Relaxed structures: Cu2Te

One point defect at a time was put into Cu2Te: Cu vacancy (9-fold site); Cu vacancy (11-fold site); Te vacancy. The perfect cell has 24 atoms. Its lattice was held, and the atoms relaxed.

A neutral Cu vacancy (9-fold site) in Cu2Te (C2/m), 24-atom cell, relaxed in r2SCAN+D3(BJ):
23
Lattice="0 -7.7843 0 7.7761 0 0.0786 -1.2445 -3.8921 7.2873" pbc="T T T"
Te 5.107 -3.892 1.536
Te 5.237 -7.784 1.608
Te 1.164 -5.906 1.638
Te 1.164 -1.878 1.638
Cu 3.63 -5.874 2.425
Cu 3.63 -1.91 2.425
Cu -0.272 -3.892 2.453
Cu 2.012 -7.784 3.249
Cu 6.037 -5.846 3.223
Cu 2.139 -3.892 3.158
Cu 6.037 -1.938 3.223
Cu 4.411 -7.784 4.107
Cu 4.442 -3.892 4.113
Cu 0.528 -9.782 4.172
Cu 0.528 -5.787 4.172
Cu 6.806 -7.784 4.825
Cu 2.901 -9.736 4.862
Cu 2.901 -5.833 4.862
Cu 6.79 -3.892 4.97
Te 5.308 -9.715 5.811
Te 1.382 -7.784 5.819
Te 5.308 -5.854 5.811
Te 1.437 -3.892 5.858

A neutral Cu vacancy (9-fold site) in Cu2Te (C2/m), 24-atom cell, relaxed in rVV10:
23
Lattice="0 -7.9308 0 7.9631 0 0.0562 -1.297 -3.9654 7.4509" pbc="T T T"
Te 5.242 -3.965 1.53
Te 5.378 -7.931 1.629
Te 1.21 -6.017 1.638
Te 1.21 -1.914 1.638
Cu 3.712 -5.982 2.461
Cu -0.286 -3.965 2.507
Cu 3.712 -1.949 2.461
Cu 2.177 -3.965 3.218
Cu 2.05 -7.931 3.314
Cu 6.151 -5.952 3.304
Cu 6.151 -1.979 3.304
Cu 0.534 -9.962 4.23
Cu 4.505 -7.931 4.185
Cu 0.534 -5.9 4.23
Cu 4.536 -3.965 4.179
Cu 6.951 -7.931 4.93
Cu 2.956 -9.927 4.959
Cu 2.956 -5.935 4.959
Cu 6.938 -3.965 5.054
Te 5.403 -9.903 5.959
Te 1.392 -7.931 5.95
Te 5.403 -5.959 5.959
Te 1.44 -3.965 6

A neutral Cu vacancy (11-fold site) in Cu2Te (C2/m), 24-atom cell, relaxed in r2SCAN+D3(BJ):
23
Lattice="0 -7.7843 0 7.7761 0 0.0786 -1.2445 -3.8921 7.2873" pbc="T T T"
Te 1.254 -5.852 1.543
Te 5.147 -3.892 1.517
Te 1.254 -1.933 1.543
Te 5.094 -7.784 1.664
Cu -0.24 -3.892 2.339
Cu -0.163 -7.784 2.46
Cu 3.616 -5.802 2.501
Cu 3.616 -1.982 2.501
Cu 6.012 -5.839 3.242
Cu 6.012 -1.945 3.242
Cu 2.086 -3.892 3.266
Cu 0.558 -9.723 4.084
Cu 0.558 -5.845 4.084
Cu 4.447 -3.892 4.107
Cu 4.248 -7.784 4.203
Cu 2.901 -9.823 4.937
Cu 6.755 -7.784 4.89
Cu 2.901 -5.745 4.937
Cu 6.8 -3.892 4.871
Te 1.472 -7.784 5.647
Te 5.305 -9.74 5.838
Te 5.305 -5.828 5.838
Te 1.339 -3.892 5.884

A neutral Cu vacancy (11-fold site) in Cu2Te (C2/m), 24-atom cell, relaxed in rVV10:
23
Lattice="0 -7.9308 0 7.9631 0 0.0562 -1.297 -3.9654 7.4509" pbc="T T T"
Te 5.279 -3.965 1.512
Te 1.284 -5.966 1.556
Te 1.284 -1.965 1.556
Te 5.21 -7.931 1.652
Cu -0.25 -3.965 2.398
Cu -0.179 -7.931 2.511
Cu 3.693 -5.907 2.54
Cu 3.693 -2.024 2.54
Cu 6.14 -5.952 3.305
Cu 2.125 -3.965 3.344
Cu 6.14 -1.979 3.305
Cu 0.564 -9.896 4.162
Cu 4.384 -7.931 4.249
Cu 0.564 -5.966 4.162
Cu 4.54 -3.965 4.183
Cu 2.953 -9.981 5.03
Cu 6.905 -7.931 4.982
Cu 2.953 -5.881 5.03
Cu 6.951 -3.965 4.962
Te 1.46 -7.931 5.819
Te 5.401 -9.922 5.973
Te 5.401 -5.94 5.973
Te 1.354 -3.965 6.024

A neutral Te vacancy in Cu2Te (C2/m), 24-atom cell, relaxed in r2SCAN+D3(BJ):
23
Lattice="0 -7.7843 0 7.7761 0 0.0786 -1.2445 -3.8921 7.2873" pbc="T T T"
Te 1.264 -5.828 1.434
Te 1.264 -1.957 1.434
Te 5.177 -7.784 1.538
Te 5.022 -3.892 1.62
Cu -0.187 -7.784 2.407
Cu -0.268 -3.892 2.357
Cu 3.589 -5.94 2.526
Cu 3.589 -1.844 2.526
Cu 2.129 -3.892 3.15
Cu 6.006 -5.854 3.254
Cu 6.006 -1.931 3.254
Cu 1.963 -7.784 3.555
Cu 0.569 -9.758 4.043
Cu 0.569 -5.81 4.043
Cu 4.368 -7.784 4.187
Cu 4.4 -3.892 4.188
Cu 6.916 -7.784 4.826
Cu 2.885 -9.683 4.925
Cu 2.885 -5.886 4.925
Cu 6.778 -3.892 4.884
Te 5.331 -9.692 5.85
Te 5.331 -5.877 5.85
Te 1.423 -3.892 5.766

A neutral Te vacancy in Cu2Te (C2/m), 24-atom cell, relaxed in rVV10:
23
Lattice="0 -7.9308 0 7.9631 0 0.0562 -1.297 -3.9654 7.4509" pbc="T T T"
Te 1.296 -5.928 1.433
Te 1.296 -2.003 1.433
Te 5.308 -7.931 1.541
Te 5.162 -3.965 1.597
Cu -0.287 -3.965 2.407
Cu -0.172 -7.931 2.464
Cu 3.664 -6.055 2.559
Cu 3.664 -1.876 2.559
Cu 2.155 -3.965 3.228
Cu 6.133 -5.974 3.312
Cu 6.133 -1.957 3.312
Cu 1.998 -7.931 3.701
Cu 0.566 -9.942 4.133
Cu 0.566 -5.92 4.133
Cu 4.525 -3.965 4.21
Cu 4.444 -7.931 4.279
Cu 7.051 -7.931 4.9
Cu 2.951 -9.921 5.011
Cu 2.951 -5.941 5.011
Cu 6.927 -3.965 4.972
Te 1.411 -3.965 5.936
Te 5.432 -9.879 5.988
Te 5.432 -5.983 5.988
